Relaxed structures: Mn2Sb

In Mn2Sb, one Sb atom in 8 was replaced by Cd or Sn. All runs used one cell of 24 atoms, in which the atoms and the lattice relaxed.

Mn2Sb (P4/nmm), spin-polarized, not the ground state, relaxed in r2SCAN (VASP):
{"group": "P4/nmm", "origin": 2, "cell": {"a": 4.038, "c": 6.792}, "sites": [["Mn", "2a", 0.25, 0.75, 0], ["Mn", "2c", 0.25, 0.25, 0.3035], ["Sb", "2c", 0.25, 0.25, 0.7126]]}

Sn substituting for Sb in Mn2Sb (P4/nmm), 1 in 8, spin-polarized, not the ground state, relaxed in r2SCAN (VASP) (doubtful: two programs disagree under PBEsol):
{"group": "I4mm", "cell": {"a": 8.067, "c": 13.613}, "sites": [["Mn", "2a", 0, 0, 0.1525], ["Mn", "2a", 0, 0, 0.6517], ["Mn", "4b", 0, 0.5, 0.1518], ["Mn", "8c", 0.2488, 0.2488, 0.3479], ["Mn", "8d", 0, 0.2501, 0], ["Mn", "8d", 0, 0.2509, 0.5001], ["Sb", "2a", 0, 0, 0.8559], ["Sb", "4b", 0, 0.5, 0.356], ["Sb", "8c", 0.2493, 0.2493, 0.1439], ["Sn", "2a", 0, 0, 0.3565]]}

Sn substituting for Sb in Mn2Sb (P4/nmm), 1 in 8, spin-polarized, not the ground state, relaxed in PBEsol (VASP) (doubtful: two programs disagree under PBEsol):
{"group": "I4mm", "cell": {"a": 7.728, "c": 12.429}, "sites": [["Mn", "2a", 0, 0, 0.1277], ["Mn", "2a", 0, 0, 0.6433], ["Mn", "4b", 0, 0.5, 0.139], ["Mn", "8c", 0.2487, 0.2487, 0.8618], ["Mn", "8d", 0, 0.2463, 0.5003], ["Mn", "8d", 0, 0.2524, 0.0006], ["Sb", "2a", 0, 0, 0.8578], ["Sb", "4b", 0, 0.5, 0.3544], ["Sb", "8c", 0.248, 0.248, 0.1469], ["Sn", "2a", 0, 0, 0.3461]]}
